Relaxed structures: Hf3Nb5N8

One point defect at a time was put into Hf3Nb5N8: N vacancy (site 1 of 4); N vacancy (site 3 of 4); Nb vacancy (site 3 of 4). The perfect cell has 32 atoms. Its lattice was held, and the atoms relaxed.

A neutral N vacancy (site 1 of 4) in Hf3Nb5N8 (Pmm2), 32-atom cell, relaxed in PBEsol:
31
Lattice="6.0319 0 0 -3.016 0 -5.2315 0 10.9359 0" pbc="T T T"
N 0 9.598 -5.231
Hf -1.511 2.749 -4.364
Hf 1.511 2.749 -4.364
Hf -1.499 8.196 -4.358
Hf 1.499 8.196 -4.358
Nb 0 0.008 -3.487
Hf 0 5.48 -3.479
Hf 3.016 5.462 -3.468
Nb 3.016 10.932 -3.486
N 1.508 1.345 -2.604
N 4.524 1.345 -2.604
N 1.513 4.09 -2.591
N 4.519 4.09 -2.591
N 1.496 6.835 -2.579
N 4.536 6.835 -2.579
N 1.512 9.591 -2.607
N 4.52 9.591 -2.607
Nb 0 8.177 -1.759
Nb 3.016 8.178 -1.756
Nb 3.016 2.738 -1.747
Nb 0 2.761 -1.738
Nb 1.53 5.477 -0.884
Nb 4.502 5.477 -0.884
Nb 1.505 10.927 -0.878
Nb 4.527 10.927 -0.878
N 0 1.342 -0.013
N 3.016 1.34 -0.01
N 0 4.142 -0.023
N 3.016 4.106 -0.027
N 3.016 6.816 -0.024
N 0 9.584 -0.006

A neutral N vacancy (site 3 of 4) in Hf3Nb5N8 (Pmm2), 32-atom cell, relaxed in PBEsol:
31
Lattice="6.0319 0 0 -3.016 0 -5.2315 0 10.9359 0" pbc="T T T"
Hf -1.508 2.742 -4.365
Hf 1.508 2.731 -4.363
Hf -1.508 8.201 -4.373
Hf 1.508 8.181 -4.366
Hf 0.011 5.467 -3.479
Hf 3.005 5.467 -3.479
Nb -0.002 10.926 -3.48
Nb 3.018 10.926 -3.48
N 1.508 1.344 -2.604
N 4.524 1.345 -2.603
N 1.508 4.095 -2.598
N 4.524 4.125 -2.594
N 1.508 6.849 -2.586
N 1.508 9.587 -2.611
N 4.524 9.564 -2.601
Nb -0.007 2.758 -1.755
Nb 3.023 2.758 -1.755
Nb 0.019 8.177 -1.741
Nb 2.997 8.177 -1.741
Nb 1.508 0.005 -0.878
Nb 1.508 5.484 -0.862
Nb 4.524 10.928 -0.88
Nb 4.524 5.479 -0.85
N 0.001 1.339 -0.008
N 3.015 1.339 -0.008
N 0.004 4.107 -0.023
N 3.012 4.107 -0.023
N -0.006 6.832 -0.039
N 3.022 6.832 -0.039
N 0 9.6 -0.004
N 3.016 9.6 -0.004

A neutral Nb vacancy (site 3 of 4) in Hf3Nb5N8 (Pmm2), 32-atom cell, relaxed in PBEsol:
31
Lattice="6.0319 0 0 -3.016 0 -5.2315 0 10.9359 0" pbc="T T T"
N 3.016 6.783 -5.193
N 3.016 9.631 -5.172
Hf -1.503 2.742 -4.374
Hf 1.503 2.742 -4.374
Hf -1.56 8.204 -4.351
Hf 1.56 8.204 -4.351
Nb 3.016 0.034 -3.474
Hf 3.016 5.418 -3.466
Hf 0 5.52 -3.45
Nb 0 10.884 -3.47
N -1.49 1.348 -2.592
N 1.49 1.348 -2.592
N 1.488 4.092 -2.569
N 4.543 4.092 -2.569
N 1.564 6.827 -2.62
N 4.468 6.827 -2.62
N 1.57 9.614 -2.636
N 4.462 9.614 -2.636
Nb 3.016 8.185 -1.845
Nb 0 2.738 -1.742
Nb 3.016 2.741 -1.739
Nb 1.496 5.519 -0.874
Nb 4.536 5.519 -0.874
Nb 1.5 10.89 -0.882
Nb 4.532 10.89 -0.882
N 0 1.336 -0.029
N 3.016 1.319 -0.011
N 0 4.111 -0.046
N 3.016 4.122 -0.026
N 3.016 6.863 -0.019
N 3.016 9.562 -0.011
